Computed properties of Sr2IrZnC (P4/mmm)

Sr2IrZnC was modelled from Sr2IrAuC (P4/mmm) by replacing Au by Zn.

r2SCAN: meta-GGA DFT (our DFT code), gave the structure
PBEsol: plane-wave DFT (our DFT code), relaxed for itself

Computing times, on virtual CPUs of a shared AMD EPYC server
Method | k-points | One run
r2SCAN (our DFT code) | 7×7×10 | 39 s on 1 CPU
PBEsol (our DFT code) | 7×7×10 | 18 s on 1 CPU
MS0 (VASP) | 7×7×10 | not given
r2SCAN+SOC (our DFT code) | 7×7×10 | 63 s on 1 CPU
HSE06 (our DFT code) | 6×6×8 | 55 s on 4 CPUs
One run is the wall time to compute the 5-atom cell from scratch, at fixed geometry with those k-points, plus any analysis of its bands, orbitals and charges, which differs between methods.

A machine-learned potential finds that this structure, once disturbed, distorts and gains at least 17 meV per atom. The formation energy's elemental references include diamond-cubic C. The plasma energy is the unscreened one, from the bands' slopes on the Fermi surface, which was sampled on a fine grid of its own, and not on the k-mesh. It is not the plasmon's energy, which is shifted by transitions between bands. Among metals that have been measured, Drude fits to optical data mostly come within 10% of such values for simple and noble metals. They are up to about 40% lower for transition metals and their compounds, and lower still for strongly correlated ones. The mean over directions is a root mean square, and can be far from the value in any one direction: here the values in the basal plane and along c differ by a factor of up to 1.8. Spin-orbit coupling can matter with Ir: in tests on metals with 5d elements, it lowered the plasma energy by 5% typically and 17% at most. The product ρλ of resistivity and mean free path follows from the Fermi surface alone, which was sampled on a fine grid of its own, and not on the k-mesh. It assumes one mean free path λ for all electrons, and gives neither ρ nor λ by itself. The smaller it is, the less resistivity a thin film's or wire's surfaces add. As a guide to real films it is rough: among metals that have been measured, fits to resistivity against thickness match it for some, and are larger for most, at times tenfold. The mean over directions is a harmonic one, and can be far from the value in any one direction: here the values in the basal plane and along c differ by a factor of up to 2.6. Spin-orbit coupling can matter with Ir: in tests on W and Pt, it raised ρλ by 10 to 25%.

Property | Method and value
Formation energy (eV/atom) | r2SCAN gives −0.257, PBEsol gives −0.144
Volume per atom (Å³) | r2SCAN gives 23.18, PBEsol gives 22.42
Drude plasma energy (mean over directions), in eV | r2SCAN gives 4.45, PBEsol gives 4.51
Resistivity times mean free path, ρλ (mean over directions), in 10⁻¹⁶ Ω m² | r2SCAN gives 16.2, PBEsol gives 15.3

It has no band gap in r2SCAN. It has none in HSE06 either.

At 0 K, PBEsol finds no imaginary vibration at the zone centre.

Tetragonal, P4/mmm (No. 123), with a = 5.482 Å, c = 3.856 Å
C 1b (0, 0, 1/2)
Sr 2e (0, 1/2, 1/2)
Ir 1a (0, 0, 0)
Zn 1c (1/2, 1/2, 0)